Relaxed structures: KCaCO3F

The outermost plane of O on both faces of a (11-20) film of KCaCO3F was replaced by S or Se. The film has 21 atoms in its cell. They relaxed, at the in-plane lattice that an earlier step gave it.

A (11-20) film of KCaCO3F, about 8 Å thick, relaxed in PBEsol (Quantum ESPRESSO):
21
Lattice="4.4319 0 0 0 8.7768 0 0 0 20.3175" pbc="T T F"
O 2.216 8.032 6.565
O 2.216 6.01 7.619
C 2.216 7.297 7.597
F 0 1.698 7.694
K 0 4.531 7.665
Ca 2.216 1.221 7.81
O 2.216 7.902 8.79
O 2.216 3.544 9.035
O 2.216 1.609 10.159
C 2.216 2.912 10.159
F 0 5.785 10.159
Ca 2.216 5.888 10.159
K 0 8.656 10.159
O 2.216 3.544 11.282
O 2.216 7.902 11.528
Ca 2.216 1.221 12.508
F 0 1.698 12.624
K 0 4.531 12.652
O 2.216 6.01 12.698
C 2.216 7.297 12.72
O 2.216 8.032 13.753

A (11-20) film of KCaCO3F, about 8 Å thick, relaxed in PBE (CP2K):
21
Lattice="4.4319 0 0 0 8.7768 0 0 0 20.3175" pbc="T T F"
O 2.216 8.015 6.472
F 0 1.776 7.483
K 0 4.542 7.496
O 2.216 5.988 7.539
C 2.216 7.282 7.514
Ca 2.216 1.245 7.718
O 2.216 7.894 8.715
O 2.216 3.533 9.028
O 2.216 1.588 10.159
C 2.216 2.898 10.159
F 0 5.807 10.159
Ca 2.216 5.856 10.159
K 0 8.62 10.159
O 2.216 3.533 11.29
O 2.216 7.894 11.602
Ca 2.216 1.245 12.6
F 0 1.776 12.834
K 0 4.542 12.822
O 2.216 5.988 12.778
C 2.216 7.282 12.803
O 2.216 8.015 13.846

A (11-20) film of KCaCO3F, about 8 Å thick, with S for the outermost O, relaxed in PBEsol (Quantum ESPRESSO):
21
Lattice="4.4319 0 0 0 8.7768 0 0 0 20.1878" pbc="T T F"
S 2.216 7.974 5.976
K 0 4.527 7.53
C 2.216 7.216 7.514
Ca 2.216 1.318 7.735
F 0 1.798 7.693
O 2.216 5.941 7.666
O 2.216 7.942 8.614
O 2.216 3.537 8.973
O 2.216 1.599 10.094
C 2.216 2.9 10.094
F 0 5.835 10.094
Ca 2.216 5.829 10.094
K 0 8.654 10.094
O 2.216 3.537 11.214
O 2.216 7.942 11.574
Ca 2.216 1.318 12.452
F 0 1.798 12.495
O 2.216 5.941 12.522
K 0 4.527 12.658
C 2.216 7.216 12.674
S 2.216 7.974 14.211

A (11-20) film of KCaCO3F, about 8 Å thick, with S for the outermost O, relaxed in PBE (CP2K):
21
Lattice="4.4319 0 0 0 8.7768 0 0 0 20.1878" pbc="T T F"
S 2.216 7.928 5.881
K 0 4.576 7.286
F 0 1.88 7.438
C 2.216 7.201 7.441
Ca 2.216 1.333 7.628
O 2.216 5.92 7.617
O 2.216 7.948 8.537
O 2.216 3.514 8.966
O 2.216 1.565 10.094
C 2.216 2.873 10.094
Ca 2.216 5.774 10.094
F 0 5.896 10.094
K 0 8.616 10.094
O 2.216 3.514 11.222
O 2.216 7.948 11.65
Ca 2.216 1.333 12.559
O 2.216 5.92 12.571
C 2.216 7.201 12.747
F 0 1.88 12.75
K 0 4.576 12.902
S 2.216 7.928 14.307

A (11-20) film of KCaCO3F, about 8 Å thick, with Se for the outermost O, relaxed in PBEsol (Quantum ESPRESSO):
21
Lattice="4.4319 0 0 0 8.7768 0 0 0 20.1878" pbc="T T F"
Se 2.216 7.98 5.81
K 0 4.527 7.498
C 2.216 7.199 7.513
Ca 2.216 1.335 7.728
F 0 1.812 7.715
O 2.216 5.93 7.679
O 2.216 7.948 8.589
O 2.216 3.534 8.974
O 2.216 1.595 10.094
C 2.216 2.895 10.094
F 0 5.845 10.094
Ca 2.216 5.8 10.094
K 0 8.656 10.094
O 2.216 3.534 11.214
O 2.216 7.948 11.598
Ca 2.216 1.335 12.46
F 0 1.812 12.473
O 2.216 5.93 12.509
K 0 4.527 12.69
C 2.216 7.199 12.674
Se 2.216 7.98 14.378

A (11-20) film of KCaCO3F, about 8 Å thick, with Se for the outermost O, relaxed in PBE (CP2K):
21
Lattice="4.4319 0 0 0 8.7768 0 0 0 20.1878" pbc="T T F"
Se 2.216 7.94 5.708
K 0 4.573 7.248
C 2.216 7.183 7.442
F 0 1.888 7.508
Ca 2.216 1.349 7.629
O 2.216 5.909 7.627
O 2.216 7.952 8.513
O 2.216 3.512 8.967
O 2.216 1.562 10.094
C 2.216 2.869 10.094
Ca 2.216 5.747 10.094
F 0 5.904 10.094
K 0 8.629 10.094
O 2.216 3.512 11.221
O 2.216 7.952 11.675
Ca 2.216 1.349 12.559
O 2.216 5.909 12.561
F 0 1.888 12.68
C 2.216 7.183 12.746
K 0 4.573 12.939
Se 2.216 7.94 14.48
